Relaxed structures: Pb2SnS2Se

Biaxial strain was applied to Pb2SnS2Se in the (001) plane. Positive strain is tensile. Indices refer to the conventional cell of the ordered crystal (I4/mmm). The atoms and the rest of the lattice relaxed, so that the only stress is the imposed one.

Pb2SnS2Se (I4/mmm), relaxed in PBEsol (VASP):
{"group": "I4/mmm", "cell": {"a": 4.178, "c": 17.745}, "sites": [["Pb", "4e", 0, 0, 0.33], ["S", "4e", 0, 0, 0.1626], ["Se", "2b", 0, 0, 0.5], ["Sn", "2a", 0, 0, 0]]}

Pb2SnS2Se (I4/mmm), relaxed in SCAN (VASP):
{"group": "I4/mmm", "cell": {"a": 4.214, "c": 17.894}, "sites": [["Pb", "4e", 0, 0, 0.3303], ["S", "4e", 0, 0, 0.1632], ["Se", "2b", 0, 0, 0.5], ["Sn", "2a", 0, 0, 0]]}

Pb2SnS2Se (I4/mmm), relaxed in LDA (CP2K):
{"group": "I4/mmm", "cell": {"a": 4.123, "c": 17.508}, "sites": [["Pb", "4e", 0, 0, 0.3298], ["S", "4e", 0, 0, 0.1632], ["Se", "2b", 0, 0, 0.5], ["Sn", "2a", 0, 0, 0]]}

Pb2SnS2Se (I4/mmm), -0.75% biaxial strain in the (001) plane, relaxed in PBEsol (VASP):
{"group": "I4/mmm", "cell": {"a": 4.147, "c": 17.772}, "sites": [["Pb", "4e", 0, 0, 0.3298], ["S", "4e", 0, 0, 0.1622], ["Se", "2b", 0, 0, 0.5], ["Sn", "2a", 0, 0, 0]]}

Pb2SnS2Se (I4/mmm), -0.75% biaxial strain in the (001) plane, relaxed in SCAN (VASP):
{"group": "I4/mmm", "cell": {"a": 4.183, "c": 17.926}, "sites": [["Pb", "4e", 0, 0, 0.3303], ["S", "4e", 0, 0, 0.1634], ["Se", "2b", 0, 0, 0.5], ["Sn", "2a", 0, 0, 0]]}

Pb2SnS2Se (I4/mmm), -0.75% biaxial strain in the (001) plane, relaxed in LDA (CP2K):
{"group": "I4/mmm", "cell": {"a": 4.091, "c": 17.534}, "sites": [["Pb", "4e", 0, 0, 0.3296], ["S", "4e", 0, 0, 0.1629], ["Se", "2b", 0, 0, 0.5], ["Sn", "2a", 0, 0, 0]]}

Pb2SnS2Se (I4/mmm), +0.75% biaxial strain in the (001) plane, relaxed in PBEsol (VASP):
{"group": "I4/mmm", "cell": {"a": 4.21, "c": 17.719}, "sites": [["Pb", "4e", 0, 0, 0.3301], ["S", "4e", 0, 0, 0.1629], ["Se", "2b", 0, 0, 0.5], ["Sn", "2a", 0, 0, 0]]}

Pb2SnS2Se (I4/mmm), +0.75% biaxial strain in the (001) plane, relaxed in SCAN (VASP):
{"group": "I4/mmm", "cell": {"a": 4.246, "c": 17.871}, "sites": [["Pb", "4e", 0, 0, 0.3305], ["S", "4e", 0, 0, 0.1635], ["Se", "2b", 0, 0, 0.5], ["Sn", "2a", 0, 0, 0]]}

Pb2SnS2Se (I4/mmm), +0.75% biaxial strain in the (001) plane, relaxed in LDA (CP2K):
{"group": "I4/mmm", "cell": {"a": 4.153, "c": 17.483}, "sites": [["Pb", "4e", 0, 0, 0.3299], ["S", "4e", 0, 0, 0.1635], ["Se", "2b", 0, 0, 0.5], ["Sn", "2a", 0, 0, 0]]}

Pb2SnS2Se (I4/mmm), +1.5% biaxial strain in the (001) plane, relaxed in PBEsol (VASP):
{"group": "I4/mmm", "cell": {"a": 4.241, "c": 17.693}, "sites": [["Pb", "4e", 0, 0, 0.3302], ["S", "4e", 0, 0, 0.1631], ["Se", "2b", 0, 0, 0.5], ["Sn", "2a", 0, 0, 0]]}

Pb2SnS2Se (I4/mmm), +1.5% biaxial strain in the (001) plane, relaxed in SCAN (VASP):
{"group": "I4/mmm", "cell": {"a": 4.278, "c": 17.848}, "sites": [["Pb", "4e", 0, 0, 0.3306], ["S", "4e", 0, 0, 0.1638], ["Se", "2b", 0, 0, 0.5], ["Sn", "2a", 0, 0, 0]]}

Pb2SnS2Se (I4/mmm), +1.5% biaxial strain in the (001) plane, relaxed in LDA (CP2K):
{"group": "I4/mmm", "cell": {"a": 4.184, "c": 17.459}, "sites": [["Pb", "4e", 0, 0, 0.33], ["S", "4e", 0, 0, 0.1637], ["Se", "2b", 0, 0, 0.5], ["Sn", "2a", 0, 0, 0]]}

Pb2SnS2Se (I4/mmm), +1.5% biaxial strain in the (001) plane, other dimensions held, relaxed in PBEsol (VASP):
{"group": "I4/mmm", "cell": {"a": 4.241, "c": 17.745}, "sites": [["Pb", "4e", 0, 0, 0.3302], ["S", "4e", 0, 0, 0.1632], ["Se", "2b", 0, 0, 0.5], ["Sn", "2a", 0, 0, 0]]}

Pb2SnS2Se (I4/mmm), +1.5% biaxial strain in the (001) plane, other dimensions held, relaxed in SCAN (VASP):
{"group": "I4/mmm", "cell": {"a": 4.278, "c": 17.895}, "sites": [["Pb", "4e", 0, 0, 0.3306], ["S", "4e", 0, 0, 0.1638], ["Se", "2b", 0, 0, 0.5], ["Sn", "2a", 0, 0, 0]]}

Pb2SnS2Se (I4/mmm), +1.5% biaxial strain in the (001) plane, other dimensions held, relaxed in LDA (CP2K):
{"group": "I4/mmm", "cell": {"a": 4.184, "c": 17.508}, "sites": [["Pb", "4e", 0, 0, 0.33], ["S", "4e", 0, 0, 0.1637], ["Se", "2b", 0, 0, 0.5], ["Sn", "2a", 0, 0, 0]]}
